Computed properties of As4S5 (P21)

As4S5 was derived from P4S5 (P21) by replacing P by As.

r2SCAN+D3(BJ): meta-GGA DFT (our DFT code), gave the structure
HSE06+D3(BJ): hybrid DFT (VASP), at the r2SCAN+D3(BJ) geometry
rVV10: plane-wave DFT (our DFT code), relaxed for itself

Computing times, on virtual CPUs of a shared AMD EPYC server
Method | k-points | One run
r2SCAN+D3(BJ) (our DFT code) | 4×2×3 | 1.9 min on 1 CPU
rVV10 (our DFT code) | 4×2×3 | 61 s on 1 CPU
r2SCAN+D3(BJ)-ATM (our DFT code) | 4×2×3 | 70 s on 1 CPU
TASK (VASP) | 4×2×3 | not given
DD-RSH-CAM (VASP) | 2×1×2 | not given
HSE06+D3(BJ) (VASP) | 2×1×2 | not given
One run is the wall time to compute the 18-atom cell from scratch, at fixed geometry with those k-points, plus any analysis of its bands, orbitals and charges, which differs between methods. One run of DD-RSH-CAM (VASP) leaves out the run for its permittivity.

An atom moved by 1.2 Å as the cell relaxed, so its bonds may not be those that it was built with. The formation energy's elemental references include the S8 molecule.

Method | Band gap (eV) | Formation energy (eV/atom) | Volume per atom (Å³) | Bulk modulus (GPa)
r2SCAN+D3(BJ) | 1.96 | −0.180 | 25.88 | n/a
HSE06+D3(BJ) | 2.53 | n/a | n/a | n/a
rVV10 | 1.50 | −0.181 | 25.98 | 13

In r2SCAN+D3(BJ) the gap is indirect; the valence edge is mainly S p and As p; the conduction edge is mainly As p and S p. The machine-learned potential PET-OMAD-S+D3(BJ) disagrees on the volume per atom, giving 21.80 Å³.

A sample of this composition has been made, with a cell that fits P21/m (Bindi et al., 2003).

At 0 K, r2SCAN+D3(BJ) finds no imaginary vibration at the zone centre.

data_As4S5
_symmetry_space_group_name_H-M 'P21'
_symmetry_Int_Tables_number 4
_cell_length_a 6.469
_cell_length_b 11.132
_cell_length_c 6.897
_cell_angle_alpha 90
_cell_angle_beta 110.29
_cell_angle_gamma 90
loop_
_atom_site_label
_atom_site_fract_x
_atom_site_fract_y
_atom_site_fract_z
As1 0.0034 0.5099 0.4668
As2 0.1888 0.3339 0.1034
As3 0.8199 0.2572 0.103
As4 0.1696 0.033 0.0699
S1 0.8329 0.3312 0.4104
S2 0.2271 0.1197 0.7953
S3 0.2865 0.4712 0.3552
S4 0.3628 0.1694 0.3027
S5 0.4035 0.8755 0.1478